Crystal record: MnCuP4 (P2/m)

This crystal was derived from MnRuAs4 (P2/m) by replacing As by P, then replacing Ru by Cu.

Method
We optimised the atoms and lattice with plane-wave r2SCAN in our DFT code, keeping the symmetry. For comparison we relaxed it with the hybrid HSE06 (our DFT code) and PBEsol (our DFT code).

Computing times, on virtual CPUs of a shared AMD EPYC server
Method | k-points | One run
r2SCAN (our DFT code) | 8×14×7 | 80 s on 1 CPU
PBEsol (our DFT code) | 8×14×7 | 48 s on 1 CPU
TM (VASP) | 8×14×7 | not given
r2SCAN+rVV10 (our DFT code) | 8×14×7 | 78 s on 2 CPUs
HSE06 (our DFT code) | 7×11×6 | 52 s on 4 CPUs
PBEsol+DMFT (w2dynamics) | 12×8×6 | not given
One run is the wall time to compute the 6-atom cell from scratch, at fixed geometry with those k-points, plus any analysis of its bands, orbitals and charges, which differs between methods. DMFT's k-points and times are for primitive cells, which can have fewer atoms, and one run covers its bands and all the iterations of its loop.

A machine-learned potential finds that this structure, once disturbed, distorts and gains at least 6 meV per atom. The properties listed below are for a state with no moment on Mn. The formation energy's elemental references include antiferromagnetic fcc Mn and orthorhombic P. HSE06 tends to make a metal's bands too wide and its moments too large, so a GGA is often nearer to measurement. The density of states is a broadened average over interpolated bands, and can be 20% or more from the value at the Fermi level itself.

Structure
data_MnCuP4
_symmetry_space_group_name_H-M 'P2/m'
_symmetry_Int_Tables_number 10
_cell_length_a 5.01
_cell_length_b 2.872
_cell_length_c 5.735
_cell_angle_alpha 90
_cell_angle_beta 90.76
_cell_angle_gamma 90
loop_
_atom_site_label
_atom_site_fract_x
_atom_site_fract_y
_atom_site_fract_z
Mn1 0 0 0
P1 0.1549 0 0.6354
P2 0.3234 0.5 0.1158
Cu1 0.5 0.5 0.5

Properties
Property | Method and value
Formation energy (eV/atom) | r2SCAN gives −0.174, HSE06 gives 0.065, PBEsol gives −0.326
Volume per atom (Å³) | r2SCAN gives 13.75, HSE06 gives 13.47, PBEsol gives 13.38
Bulk modulus (GPa) | HSE06 gives 152
Density of states at E_F (states/eV per atom) | r2SCAN gives 0.34, HSE06 gives 0.27, PBEsol gives 0.36

It has no band gap in r2SCAN, and the states at the Fermi level are mainly P p and Mn d. It has none in HSE06 either. Dynamical mean-field theory (PBEsol+DMFT in w2dynamics; U = 9.4 eV and J = 0.98 eV on Cu d; U = 6 eV and J = 0.76 eV on Mn d; a static U of 2 eV on P p) describes the paramagnet at 600 K. Such results depend on U and J, and some true Mott insulators stay metals. The paramagnet is a Fermi liquid. It has a mass enhancement of 1.1 and no large unscreened d moment.

Stability
At 0 K, r2SCAN finds no imaginary vibration at the zone centre, though the machine-learned potential SevenNet-l3i5 finds it unstable, with imaginary vibration in a supercell of 24 atoms (down to 147i cm⁻¹).